Relaxed structures: PtPdNi2

In PtPdNi2, every Ni atom was replaced by Fe or Co. Each began in the structure of PtPdNi2, and the atoms and the lattice relaxed within its symmetry.

PtPdFe2 (C2/m), spin-polarized, relaxed in PBE (CP2K):
{"group": "C2/m", "cell": {"a": 8.872, "b": 2.731, "c": 4.746, "beta": 100.11}, "sites": [["Fe", "4i", 0.2494, 0.5, 0.7497], ["Pd", "2b", 0, 0.5, 0], ["Pt", "2c", 0, 0, 0.5]]}
